Relaxed structures: YCu

In YCu, every Cu atom was replaced by Mg or Au. Each began in the structure of YCu, and the atoms and the lattice relaxed within its symmetry.

YCu (Pm-3m), relaxed in PBEsol (Quantum ESPRESSO):
{"group": "Pm-3m", "cell": {"a": 3.416}, "sites": [["Cu", "1b", 0.5, 0.5, 0.5], ["Y", "1a", 0, 0, 0]]}

YMg (Pm-3m), relaxed in PBEsol (Quantum ESPRESSO):
{"group": "Pm-3m", "cell": {"a": 3.756}, "sites": [["Mg", "1b", 0.5, 0.5, 0.5], ["Y", "1a", 0, 0, 0]]}

YAu (Pm-3m), relaxed in PBEsol (Quantum ESPRESSO):
{"group": "Pm-3m", "cell": {"a": 3.547}, "sites": [["Au", "1b", 0.5, 0.5, 0.5], ["Y", "1a", 0, 0, 0]]}

YAu (Pm-3m), relaxed in r2SCAN (GPAW):
{"group": "Pm-3m", "cell": {"a": 3.585}, "sites": [["Au", "1b", 0.5, 0.5, 0.5], ["Y", "1a", 0, 0, 0]]}

YAu (Pm-3m), held on the lattice of YCu, relaxed in PBEsol (Quantum ESPRESSO):
{"group": "Pm-3m", "cell": {"a": 3.416}, "sites": [["Au", "1b", 0.5, 0.5, 0.5], ["Y", "1a", 0, 0, 0]]}

YAu (Pm-3m), held on the lattice of YCu, relaxed in PBE (VASP):
{"group": "Pm-3m", "cell": {"a": 3.481}, "sites": [["Au", "1b", 0.5, 0.5, 0.5], ["Y", "1a", 0, 0, 0]]}

YAu (Pm-3m), held on the lattice of YCu, relaxed in r2SCAN (GPAW):
{"group": "Pm-3m", "cell": {"a": 3.461}, "sites": [["Au", "1b", 0.5, 0.5, 0.5], ["Y", "1a", 0, 0, 0]]}
